Monoclinic SrH2PbO2BrCl from first principles

This crystal was modelled from SrH2PbO2Br2 (Cm) by replacing 50% of the Br by Cl in an ordered pattern.

Method
HSE06: hybrid DFT (our DFT code), gave the structure
r2SCAN: meta-GGA DFT (our DFT code), relaxed for itself

Computing times, on virtual CPUs of a shared AMD EPYC server
Method | k-points | One run
HSE06 (our DFT code) | 7×7×4 | 1.8 min on 2 CPUs
r2SCAN (our DFT code) | 7×7×4 | 78 s on 1 CPU
LAK (VASP) | 7×7×4 | not given
rMS-RPBEl (VASP) | 7×7×4 | not given
HSE03 (our DFT code) | 4×4×2 | 69 s on 1 CPU
RPA@r2SCAN (VASP) | n/a | not given
One run is the wall time to compute the 8-atom cell from scratch, at fixed geometry with those k-points, plus any analysis of its bands, orbitals and charges, which differs between methods. Semilocal runs correct the energies, forces and stresses of HSE03 (our DFT code) for a coarse k-mesh, and a single run's time leaves them out. The RPA's time for a cell covers about twenty starts of its program, on the primitive cell and several k-meshes, which count as one run.

Spin-orbit coupling is left out of the properties listed below, though the crystal holds Pb. The formation energy's elemental references include the Br2 molecule.

Structure
The crystal is monoclinic (Cm). Its primitive cell in fractional coordinates:
a, b, c = 6.125, 6.125, 7.331 Å; α, β, γ = 114.41°, 114.41°, 38.5°
H 0.0418 0.0418 0.6006
H 0.3006 0.3006 0.843
O 0.38 0.38 0.8302
O 0.9724 0.9724 0.6396
Cl 0.5723 0.5723 0.3694
Br 0.7298 0.7298 0.0432
Sr 0.0034 0.0034 0.0081
Pb 0.3563 0.3563 0.4984

Properties
Method | Band gap (eV) | Formation energy (eV/atom) | Volume per atom (Å³) | Harmonic-mean electron mass (m_e)
HSE06 | 4.46 | −1.662 | 19.24 | n/a
r2SCAN | 3.80 | −1.780 | 18.76 | 0.735

In HSE06 the gap is nearly direct. Local-orbital PBEsol+D3(BJ) in the program SIESTA disagrees on the volume per atom, giving 17.00 Å³. PBEsol+D3(BJ) in the program GPAW disagrees on the volume per atom, giving 17.26 Å³.

Stability
At 0 K, HSE06 finds no imaginary vibration at the zone centre, though the machine-learned potential MACE-MPA-0+D3(BJ) finds a vibration that is very soft or unstable. Its HSE06 energy of mixing from SrH2PbO2Br2 and SrH2PbO2Cl2 in the Cm structure is +4 meV/atom. The RPA's numerical error is about 5 meV per atom in a crystal with a clear gap and 15 in one without, or at times three times that, so it doesn't resolve smaller differences. In RPA@r2SCAN (VASP), at the HSE06 geometry, this crystal's formation energy from the elements is −1.751 eV/atom, and its energy of mixing from SrH2PbO2Br2 and SrH2PbO2Cl2 in the Cm structure is 3.7 meV/atom.